Relaxed structures: TaNO

Films of TaNO with (010) faces were cut to different thicknesses. Each has the bulk's composition, and bare surfaces. The in-plane lattice was held at the bulk's, and all atoms relaxed.

The (010) surface of TaNO (P21/c), 5.1 Å film, relaxed in PBE (VASP):
12
Lattice="5.2262 0.0009 0 -0.844 4.9367 0 0 0 17.6027" pbc="T T F"
Ta 3.631 3.489 6.819
O 0.117 4.446 6.845
N 2.218 2.25 7.433
N 4.705 2.204 7.683
O 2.764 4.685 8.025
Ta 0.965 3.432 8.416
Ta 3.417 1.505 9.187
O 1.618 0.253 9.578
N -0.322 2.733 9.919
N 2.164 2.687 10.17
O 4.265 0.491 10.758
Ta 0.751 1.448 10.784

The (010) surface of TaNO (P21/c), 7.6 Å film, relaxed in PBE (VASP):
18
Lattice="5.2262 0.0009 0 -0.844 4.9367 0 0 0 20.1357" pbc="T T F"
Ta 3.596 3.448 6.798
O 0.036 4.487 6.94
N 2.182 2.268 7.453
N 4.717 2.191 7.678
O 2.673 4.69 7.918
Ta 0.899 3.468 8.485
Ta 3.417 1.472 9.097
O 1.675 0.319 9.607
N -0.413 2.777 10.036
N 2.2 2.778 10.1
O 4.288 0.32 10.529
Ta 0.804 1.472 11.038
Ta 3.512 3.469 11.651
O 0.06 4.689 12.218
N 2.104 2.191 12.457
N 4.795 2.268 12.682
O 2.65 4.487 13.196
Ta 0.983 3.448 13.338

The (010) surface of TaNO (P21/c), 10.1 Å film, relaxed in PBE (VASP):
24
Lattice="5.2262 0.0009 0 -0.844 4.9367 0 0 0 22.6686" pbc="T T F"
Ta 3.611 3.452 6.794
O 0.042 4.502 6.96
N 2.199 2.275 7.461
N 4.738 2.193 7.663
O 2.683 4.693 7.911
Ta 0.911 3.471 8.49
Ta 3.45 1.475 9.09
O 1.721 0.32 9.626
N -0.369 2.759 10.037
N 2.222 2.774 10.113
O 4.345 0.313 10.476
Ta 0.863 1.45 11.094
Ta 3.519 3.488 11.575
O 0.037 4.624 12.193
N 2.16 2.163 12.555
N 4.751 2.179 12.632
O 2.662 4.617 13.043
Ta 0.933 3.463 13.579
Ta 3.472 1.467 14.178
O 1.699 0.244 14.758
N -0.356 2.744 15.006
N 2.184 2.662 15.208
O 4.34 0.435 15.709
Ta 0.772 1.485 15.874
